Relaxed structures: Bi

In pure Bi, every Bi atom was replaced by In, Sn or Sb. Each began in the structure of Bi, and the atoms and the lattice relaxed within its symmetry.

Bi (Pm-3m), unstable to distortion according to a learned potential, relaxed in LDA+SOC (VASP):
{"group": "Pm-3m", "cell": {"a": 3.225}, "sites": [["Bi", "1b", 0.5, 0.5, 0.5]]}

Bi (Pm-3m), unstable to distortion according to a learned potential, relaxed in PBEsol (SIESTA):
{"group": "Pm-3m", "cell": {"a": 3.23}, "sites": [["Bi", "1b", 0.5, 0.5, 0.5]]}

In (Pm-3m), unstable to distortion according to a learned potential, relaxed in LDA+SOC (VASP):
{"group": "Pm-3m", "cell": {"a": 2.972}, "sites": [["In", "1b", 0.5, 0.5, 0.5]]}

In (Pm-3m), unstable to distortion according to a learned potential, relaxed in r2SCAN+D3(BJ) (VASP):
{"group": "Pm-3m", "cell": {"a": 3.02}, "sites": [["In", "1b", 0.5, 0.5, 0.5]]}

In (Pm-3m), unstable to distortion according to a learned potential, relaxed in PBEsol (SIESTA):
{"group": "Pm-3m", "cell": {"a": 3.023}, "sites": [["In", "1b", 0.5, 0.5, 0.5]]}

Sn (Pm-3m), unstable to distortion according to a learned potential, relaxed in LDA+SOC (VASP):
{"group": "Pm-3m", "cell": {"a": 3.015}, "sites": [["Sn", "1b", 0.5, 0.5, 0.5]]}

Sn (Pm-3m), unstable to distortion according to a learned potential, relaxed in PBEsol (SIESTA):
{"group": "Pm-3m", "cell": {"a": 3.051}, "sites": [["Sn", "1b", 0.5, 0.5, 0.5]]}

Sb (Pm-3m), unstable to distortion according to a learned potential, relaxed in LDA+SOC (VASP):
{"group": "Pm-3m", "cell": {"a": 3.049}, "sites": [["Sb", "1b", 0.5, 0.5, 0.5]]}
